Computed properties of MnPdCo3Ni3 (Pm)

MnPdCo3Ni3 was modelled from FePdNi6 (P-6m2) by replacing Fe by Mn, then replacing 50% of the Ni by Co in an ordered pattern.

Structure relaxed by r2SCAN in the program VASP. Also run on that structure: OFR2 (VASP). Relaxed separately: PBEsol (GPAW) and the machine-learned potential PET-OMat-S.

Computing times, on virtual CPUs of a shared AMD EPYC server
Method | k-points | One run
r2SCAN (VASP) | 9×9×9 | not given
PBEsol (GPAW) | 9×9×9 | 17 min on 8 CPUs
OFR2 (VASP) | 9×9×9 | not given
PET-OMat-S | n/a | under 1 s on 1 CPU
One run is the wall time to compute the 8-atom cell from scratch, at fixed geometry with those k-points, plus any analysis of its bands, orbitals and charges, which differs between methods.

r2SCAN tends to overstate a metal's moments. The formation energy's elemental references include antiferromagnetic fcc Mn. OFR2 is an orbital-free form of r2SCAN, made for metals, which takes the density's Laplacian in place of the kinetic energy density. The density of states is a broadened average over interpolated bands, and can be 20% or more from the value at the Fermi level itself. The spins were started parallel, and another order may lie lower. A review of the runs doubts the formation energy from OFR2 (VASP), as the result may owe much to the strain of another method's geometry.

Property | r2SCAN | PBEsol | PET-OMat-S | OFR2
Formation energy (eV/atom) | −0.018 | 0.057 | 0.023 | n/a
Spin moment per atom (μB) | 1.47 | 1.29 | n/a | 1.39
Volume per atom (Å³) | 11.74 | 11.27 | 11.70 | n/a
Bulk modulus (GPa) | n/a | n/a | 170 | n/a
Density of states within 0.4 eV of E_F (states/eV per atom) | 0.83 | 1.23 | n/a | 1.02

It has no band gap in r2SCAN, and the states at the Fermi level are mainly Ni d and Co d.

At 0 K, PET-OMat-S finds no imaginary vibration in a supercell of 64 atoms. Its r2SCAN energy of mixing from MnPdNi6 and MnPdCo6 in the P-6m2 structure is −11 meV/atom.

The crystal is monoclinic, Pm (No. 6), with a = 4.970 Å, b = 4.136 Å, c = 5.044 Å, β = 115.1°. Its sites are Mn 1a (0.019, 0, 0.962); Ni 1a (0.509, 0, 0.491), 1a (0.533, 0, 0.007), 1b (0.804, 1/2, 0.663); Co 1a (0.998, 0, 0.456), 1b (0.824, 1/2, 0.183), 1b (0.328, 1/2, 0.206); Pd 1b (0.319, 1/2, 0.700).